Relaxed structures: NaLiMn2S4

The amount of As in NaLiMn2S4 was varied, by putting it in place of one S atom (site 1 of 4) in cells of 32, 16 and 8 atoms. In each cell the atoms and the lattice relaxed.

As substituting for S (site 1 of 4) in NaLiMn2S4 (Pmm2), 6.25% As, spin-polarized, not the ground state, relaxed in PBE (GPAW):
{"group": "Fmm2", "cell": {"a": 10.51, "b": 14.0, "c": 15.446}, "sites": [["As", "4a", 0, 0, 0.3309], ["Li", "8b", 0.25, 0.25, 0.0647], ["Li", "8d", 0.2497, 0, 0.5628], ["Mn", "8b", 0.25, 0.25, 0.3113], ["Mn", "8c", 0, 0.1248, 0.9399], ["Mn", "8c", 0, 0.1272, 0.4395], ["Mn", "8d", 0.2486, 0, 0.3117], ["Na", "8c", 0, 0.1238, 0.6828], ["Na", "8c", 0, 0.1284, 0.1804], ["S", "4a", 0, 0, 0.0407], ["S", "4a", 0, 0, 0.5389], ["S", "4a", 0, 0, 0.8358], ["S", "8c", 0, 0.2467, 0.0432], ["S", "8c", 0, 0.2469, 0.8345], ["S", "16e", 0.2352, 0.1233, 0.4235], ["S", "16e", 0.2499, 0.1234, 0.2045]]}

As substituting for S (site 1 of 4) in NaLiMn2S4 (Pmm2), 12.5% As, spin-polarized, not the ground state, relaxed in PBE (GPAW):
16
Lattice="-3.5197 5.2311 0 -3.5197 -5.2311 0 3.5197 0 7.7701" pbc="T T T"
Na -3.447 0 0.846
Na -0.073 0 0.846
S -3.52 -2.616 1.285
S -3.52 2.616 1.285
Mn -1.76 -2.633 2.91
Mn -1.76 2.633 2.91
As -5.28 0 3.24
S -1.76 0 3.239
S 0 -2.616 4.608
S 0 2.616 4.608
Mn -3.463 0 4.91
Mn -0.057 0 4.91
S 1.76 0 6.412
S -1.76 0 6.57
Li -1.76 -2.577 6.791
Li -1.76 2.577 6.791

As substituting for S (site 1 of 4) in NaLiMn2S4 (Pmm2), 25% As, spin-polarized, not the ground state, relaxed in PBE (GPAW):
8
Lattice="3.5181 0 0 0 5.1024 0 0 0 8.3487" pbc="T T T"
Na 0 0 0.826
S 0 2.551 1.666
Mn 1.759 2.551 3.209
As 1.759 0 3.593
S 0 2.551 4.911
Mn 0 0 5.373
Li 1.759 2.551 6.802
S 1.759 0 7.014
